Crystal record: YPt2Zn (I4/mmm)

This crystal was modelled from YPt2Cu (I4/mmm) by replacing Cu by Zn.

r2SCAN: meta-GGA DFT (our DFT code), gave the structure
PBEsol: plane-wave DFT (our DFT code), relaxed for itself

Computing times, on virtual CPUs of a shared AMD EPYC server
Method | k-points | One run
r2SCAN (our DFT code) | 12×12×12 | 60 s on 1 CPU
PBEsol (our DFT code) | 12×12×12 | 26 s on 1 CPU
r2SCAN+SOC (our DFT code) | 12×12×12 | 1.8 min on 1 CPU
HSE06 (our DFT code) | 10×10×10 | 36 s on 8 CPUs
M06-SX (VASP) | 10×10×10 | not given
RPA@r2SCAN (VASP) | n/a | not given
One run is the wall time to compute the 4-atom cell from scratch, at fixed geometry with those k-points, plus any analysis of its bands, orbitals and charges, which differs between methods. M06-SX (VASP) takes its exact exchange from every second k-point along each axis. The RPA's time for a cell covers about twenty starts of its program, on the primitive cell and several k-meshes, which count as one run.

The plasma energy is the unscreened one, from the bands' slopes on the Fermi surface, which was sampled on a fine grid of its own, and not on the k-mesh. It is not the plasmon's energy, which is shifted by transitions between bands. Among metals that have been measured, Drude fits to optical data mostly come within 10% of such values for simple and noble metals. They are up to about 40% lower for transition metals and their compounds, and lower still for strongly correlated ones. The mean over directions is a root mean square, and can be far from the value in any one direction: here the values in the basal plane and along c differ by a factor of up to 1.8. Spin-orbit coupling can matter with Pt: in tests on metals with 5d elements, it lowered the plasma energy by 5% typically and 17% at most. The resistivity is only the part that phonons cause in a perfect, ordered crystal, by the Boltzmann equation with harmonic phonons and no thermal expansion. In tests, half of 74 compounds measured 1.1 to 2 times r2SCAN's value, or 1.2 to 2.1 times PBEsol's, in part from their defects. A quarter measured more, carbides often several times as much, and a few about a third less than was computed. Spin-orbit coupling is left out, and can matter with Pt: in tests with Ta, W, Re, Ir and Pt, leaving it out put the resistivity 4 to 36% low. The mean over directions is the inverse of the mean conductivity, and is near a polycrystal's value.

The crystal is tetragonal, I4/mmm (No. 139), with a = 4.237 Å, c = 7.771 Å. Its sites are Zn 2b (0, 0, 1/2); Y 2a (0, 0, 0); Pt 4d (0, 1/2, 1/4).

Property | r2SCAN | PBEsol
Formation energy (eV/atom) | −0.918 | −0.842
Volume per atom (Å³) | 17.44 | 17.01
Resistivity from phonons at 300 K (mean over directions), in μΩ cm | n/a | 13.1
Drude plasma energy (mean over directions), in eV | 5.42 | 5.32

It has no band gap in r2SCAN. It has none in HSE06 or M06-SX either.

At 0 K, r2SCAN finds an imaginary vibration in a supercell of 256 atoms, which may only come from too few k-points, though PBEsol finds no imaginary vibration in a supercell of 500 atoms. The RPA's numerical error is about 5 meV per atom in a crystal with a clear gap and 15 in one without, or at times three times that, so it doesn't resolve smaller differences. In RPA@r2SCAN (VASP), at the r2SCAN geometry, this crystal's formation energy from the elements is −0.911 eV/atom.